Relaxed structures: Ga4Al2N5P

In Ga4Al2N5P, one P atom in 6 was replaced by C or S. All runs used one cell of 72 atoms, in which the atoms and the lattice relaxed.

C substituting for P in Ga4Al2N5P (Cm), 1 in 6, spin-polarized, relaxed in r2SCAN:
72
Lattice="0 9.6787 0 -4.0201 -4.8393 -7.4991 -8.0773 -4.8393 7.4692" pbc="T T T"
Al -3.59 0 -6.666
N -3.673 -1.614 -5.568
N -3.673 1.614 -5.568
N -3.598 4.839 -5.582
P -6.533 -3.262 -5.119
P -6.53 0 -5.136
P -6.533 3.262 -5.119
Al -5.07 -4.839 -4.456
Al -5.163 -1.624 -4.458
Al -5.163 1.624 -4.458
Ga -2.372 -1.614 -4.032
Ga -2.372 1.614 -4.032
N -2.443 3.253 -2.959
N -2.443 6.426 -2.959
N -8.537 -4.839 -2.925
N -8.526 -1.617 -2.925
N -2.475 0 -2.914
N -8.526 1.617 -2.925
N -5.15 -1.618 -2.598
N -5.15 1.618 -2.598
N -5.143 4.839 -2.6
Ga -4.182 -3.237 -2.053
Ga -4.182 3.237 -2.053
Ga -4.219 0 -2.032
Ga -6.937 -4.839 -1.727
Ga -6.952 -1.604 -1.691
Ga -6.952 1.604 -1.691
N -7.025 -3.233 -0.579
N -0.964 1.617 -0.565
N -7.025 3.233 -0.579
N -0.978 4.839 -0.564
N -0.964 8.062 -0.565
N -7.026 0 -0.541
N -9.999 -4.839 -0.179
N -3.922 0 -0.153
N -3.932 3.22 -0.158
N -3.932 6.459 -0.158
N -9.961 -1.603 -0.145
N -9.961 1.603 -0.145
Ga -8.897 -6.448 0.151
Ga -8.897 -3.23 0.151
Ga -2.826 -1.614 0.162
Ga -2.826 1.614 0.162
Ga -2.841 4.839 0.152
Ga -8.846 0 0.431
Al -11.637 -8.065 0.799
Al -5.63 -3.214 0.83
Al -11.637 -1.614 0.799
Al -5.613 0 0.818
Al -5.63 3.214 0.83
N -5.74 -1.594 1.92
N -5.74 1.594 1.92
N -5.683 4.839 1.917
P -8.53 -3.224 2.345
P -8.53 3.224 2.345
C -8.488 0 2.364
Al -7.356 -1.436 2.935
Al -7.356 1.436 2.935
Al -7.187 -4.839 3.026
Ga -10.194 0 3.294
Ga -4.481 -1.612 3.458
Ga -4.481 1.612 3.458
Ga -4.428 4.839 3.478
N -7.194 -1.606 4.836
N -7.194 1.606 4.836
N -7.175 4.839 4.89
Ga -6.272 0 5.439
Ga -6.249 -3.222 5.464
Ga -6.249 3.222 5.464
Ga -8.958 -1.61 5.747
Ga -8.958 1.61 5.747
Ga -8.959 -4.839 5.764

C substituting for P in Ga4Al2N5P (Cm), 1 in 6, spin-polarized, relaxed in PBEsol:
72
Lattice="0 9.6712 0 -4.0138 -4.8356 -7.504 -8.0761 -4.8356 7.4801" pbc="T T T"
Al -3.588 0 -6.669
N -3.663 -1.613 -5.573
N -3.663 1.613 -5.573
N -3.585 4.836 -5.589
P -6.529 -3.266 -5.123
P -6.523 0 -5.143
P -6.529 3.266 -5.123
Al -5.054 -4.836 -4.452
Al -5.155 -1.626 -4.456
Al -5.155 1.626 -4.456
Ga -2.368 -1.613 -4.035
Ga -2.368 1.613 -4.035
N -2.443 3.252 -2.963
N -2.443 6.419 -2.963
N -8.532 -4.836 -2.923
N -8.52 -1.616 -2.923
N -2.475 0 -2.916
N -8.52 1.616 -2.923
N -5.151 -1.617 -2.591
N -5.151 1.617 -2.591
N -5.144 4.836 -2.592
Ga -4.18 -3.234 -2.052
Ga -4.18 3.234 -2.052
Ga -4.217 0 -2.031
Ga -6.934 -4.836 -1.726
Ga -6.949 -1.603 -1.689
Ga -6.949 1.603 -1.689
N -7.023 -3.231 -0.577
N -0.965 1.616 -0.567
N -7.023 3.231 -0.577
N -0.98 4.836 -0.567
N -0.965 8.055 -0.567
N -7.024 0 -0.537
N -9.993 -4.836 -0.174
N -3.928 3.217 -0.155
N -3.928 6.454 -0.155
N -9.952 -1.6 -0.14
N -3.917 0 -0.15
N -9.952 1.6 -0.14
Ga -2.84 4.836 0.148
Ga -8.891 -6.442 0.152
Ga -8.891 -3.229 0.152
Ga -2.822 -1.614 0.16
Ga -2.822 1.614 0.16
Ga -8.839 0 0.435
Al -11.632 -8.058 0.805
Al -5.629 -3.212 0.836
Al -11.632 -1.613 0.805
Al -5.609 0 0.824
Al -5.629 3.212 0.836
N -5.733 -1.594 1.925
N -5.733 1.594 1.925
N -5.672 4.836 1.92
P -8.526 -3.226 2.347
P -8.526 3.226 2.347
C -8.488 0 2.365
Al -7.352 -1.434 2.942
Al -7.352 1.434 2.942
Al -7.175 -4.836 3.038
Ga -10.187 0 3.3
Ga -4.481 -1.611 3.465
Ga -4.481 1.611 3.465
Ga -4.423 4.836 3.485
N -7.195 -1.607 4.846
N -7.195 1.607 4.846
N -7.176 4.836 4.905
Ga -6.274 0 5.448
Ga -6.248 -3.219 5.475
Ga -6.248 3.219 5.475
Ga -8.959 -4.836 5.771
Ga -8.958 -1.61 5.754
Ga -8.958 1.61 5.754

S substituting for P in Ga4Al2N5P (Cm), 1 in 6, relaxed in r2SCAN:
72
Lattice="0 9.8067 0 -4.0313 -4.9034 -7.5159 -8.1213 -4.9034 7.4973" pbc="T T T"
Al -3.594 -3.262 -6.674
Al -3.594 0 -6.676
Al -3.594 3.262 -6.674
N -3.672 -1.634 -5.587
N -3.672 1.634 -5.587
N -3.644 4.903 -5.576
P -6.532 -3.265 -5.138
P -6.534 0 -5.13
P -6.532 3.265 -5.138
Al -5.206 -4.903 -4.492
Al -5.199 -1.632 -4.484
Al -5.199 1.632 -4.484
Ga -2.398 -1.627 -4.03
Ga -2.398 1.627 -4.03
Ga -2.448 4.903 -3.998
N -8.558 -4.903 -2.93
N -8.566 -1.636 -2.928
N -2.483 0 -2.922
N -8.566 1.636 -2.928
N -2.467 3.274 -2.934
N -2.467 6.533 -2.934
N -5.164 -1.634 -2.603
N -5.164 1.634 -2.603
N -5.155 4.903 -2.614
Ga -4.237 -3.267 -2.043
Ga -4.236 0 -2.043
Ga -4.237 3.267 -2.043
Ga -6.955 -4.903 -1.719
Ga -6.962 -1.64 -1.716
Ga -6.962 1.64 -1.716
N -7.047 -3.271 -0.578
N -7.065 0 -0.551
N -0.97 1.634 -0.562
N -7.047 3.271 -0.578
N -0.977 4.903 -0.559
N -0.97 8.173 -0.562
N -10.027 -4.903 -0.162
N -3.947 0 -0.155
N -3.95 3.267 -0.155
N -3.95 6.54 -0.155
N -10.018 -1.628 -0.149
N -10.018 1.628 -0.149
Ga -8.938 0 0.097
Ga -8.919 -6.529 0.152
Ga -8.919 -3.278 0.152
Ga -2.851 -1.635 0.171
Ga -2.851 1.635 0.171
Ga -2.856 4.903 0.18
Al -5.635 -3.27 0.822
Al -5.618 0 0.82
Al -5.635 3.27 0.822
N -5.738 -1.618 1.92
N -5.738 1.618 1.92
N -5.72 4.903 1.916
P -8.584 -3.259 2.366
S -8.567 0 2.388
P -8.584 3.259 2.366
Al -7.24 -4.903 3.02
Al -7.233 -1.66 3.029
Al -7.233 1.66 3.029
Ga -4.432 -1.631 3.481
Ga -4.432 1.631 3.481
Ga -4.437 4.903 3.479
N -7.221 -1.621 4.892
N -7.221 1.621 4.892
N -7.214 4.903 4.901
Ga -6.287 -3.267 5.462
Ga -6.273 0 5.466
Ga -6.287 3.267 5.462
Ga -9.009 -4.903 5.796
Ga -9.01 -1.632 5.809
Ga -9.01 1.632 5.809

S substituting for P in Ga4Al2N5P (Cm), 1 in 6, relaxed in PBEsol:
72
Lattice="0 9.8015 0 -4.0243 -4.9007 -7.5189 -8.118 -4.9007 7.5061" pbc="T T T"
Al -3.59 -3.26 -6.675
Al -3.59 0 -6.677
Al -3.59 3.26 -6.675
N -3.66 -1.633 -5.591
N -3.66 1.633 -5.591
N -3.631 4.901 -5.58
P -6.523 -3.263 -5.142
P -6.525 0 -5.134
P -6.523 3.263 -5.142
Al -5.195 -4.901 -4.491
Al -5.187 -1.631 -4.481
Al -5.187 1.631 -4.481
Ga -2.393 -1.626 -4.031
Ga -2.393 1.626 -4.031
Ga -2.44 4.901 -4.001
N -8.551 -4.901 -2.929
N -8.559 -1.636 -2.927
N -2.482 0 -2.923
N -8.559 1.636 -2.927
N -2.465 3.271 -2.935
N -2.465 6.53 -2.935
N -5.163 -1.633 -2.596
N -5.163 1.633 -2.596
N -5.154 4.901 -2.608
Ga -4.234 -3.266 -2.042
Ga -4.234 0 -2.042
Ga -4.234 3.266 -2.042
Ga -6.951 -4.901 -1.719
Ga -6.958 -1.639 -1.715
Ga -6.958 1.639 -1.715
N -7.044 -3.269 -0.577
N -7.06 0 -0.55
N -0.971 1.633 -0.564
N -7.044 3.269 -0.577
N -0.979 4.901 -0.56
N -0.971 8.169 -0.564
N -10.017 -4.901 -0.156
N -3.94 0 -0.153
N -3.944 3.265 -0.153
N -3.944 6.537 -0.153
N -10.008 -1.628 -0.142
N -10.008 1.628 -0.142
Ga -8.93 0 0.1
Ga -8.911 -6.525 0.151
Ga -8.911 -3.276 0.151
Ga -2.848 -1.635 0.169
Ga -2.848 1.635 0.169
Ga -2.854 4.901 0.177
Al -5.632 -3.268 0.827
Al -5.613 0 0.824
Al -5.632 3.268 0.827
N -5.727 -1.617 1.922
N -5.727 1.617 1.922
N -5.708 4.901 1.918
P -8.579 -3.26 2.367
S -8.561 0 2.39
P -8.579 3.26 2.367
Al -7.227 -4.901 3.03
Al -7.223 -1.661 3.037
Al -7.223 1.661 3.037
Ga -4.429 -1.629 3.485
Ga -4.429 1.629 3.485
Ga -4.433 4.901 3.483
N -7.222 -1.62 4.905
N -7.222 1.62 4.905
N -7.214 4.901 4.914
Ga -6.286 -3.265 5.471
Ga -6.273 0 5.473
Ga -6.286 3.265 5.471
Ga -9.007 -4.901 5.803
Ga -9.008 -1.631 5.816
Ga -9.008 1.631 5.816
